Trigonal Mn2OTe from first principles

Mn2OTe was built from Mn2STe (R-3m; itself made from MnS by substitution) by replacing S by O.

How was it computed?
The geometry is from PBEsol (VASP, 520 eV cutoff) under symmetry constraints. Single-point runs followed with SCAN (VASP).

Computing times, on virtual CPUs of a shared server
Method | k-points | One run
PBEsol (VASP) | 12×12×12 | 3 min on 4 CPUs
SCAN (VASP) | 12×12×12 | 6.7 min on 8 CPUs
One run is the wall time to compute the 4-atom cell from scratch, at fixed geometry with those k-points, plus any analysis of its bands, orbitals and charges, which differs between methods.

A machine-learned potential finds that this structure, once disturbed, distorts and gains at least 206 meV per atom. The density of states is a broadened average over interpolated bands, and can be 20% or more from the value at the Fermi level itself. The orbitals' densities at the program's own Fermi level add up to more than the PBEsol density of states. Two such values in three are over 10% too low, and some by half. The formation energy's elemental references include antiferromagnetic fcc Mn. The Fermi velocity is from interpolated bands, which at times puts it 10 to 20% too low. Bulk Mn2OTe was computed with one antiparallel order, which can lower its symmetry. At its relaxed geometry under PBEsol, the parallel order ends about 140 meV per magnetic atom higher, and no other order was tried. A review of the runs doubts the density of states from PBEsol (VASP), as the average over energy may be far from the value at the Fermi level itself, and can even change the other way.

Where are the atoms?
The crystal is trigonal, R-3m (No. 166, hexagonal axes), with a = 3.480 Å, c = 17.217 Å. Its sites are O 3b (0, 0, 1/2); Mn 6c (0, 0, 0.2207); Te 3a (0, 0, 0).

What does the calculation predict?
Property | Method and value
Formation energy (eV/atom) | PBEsol gives −0.445
Volume per atom (Å³) | PBEsol gives 15.05
Density of states at E_F (states/eV per atom) | PBEsol gives 0.31, SCAN gives 0.15
Mean Fermi velocity (10⁵ m/s) | PBEsol gives 2.3

It has no band gap in PBEsol, and the states at the Fermi level are mainly Mn d. In GPAW, PBEsol gives a formation energy of −0.373 eV/atom.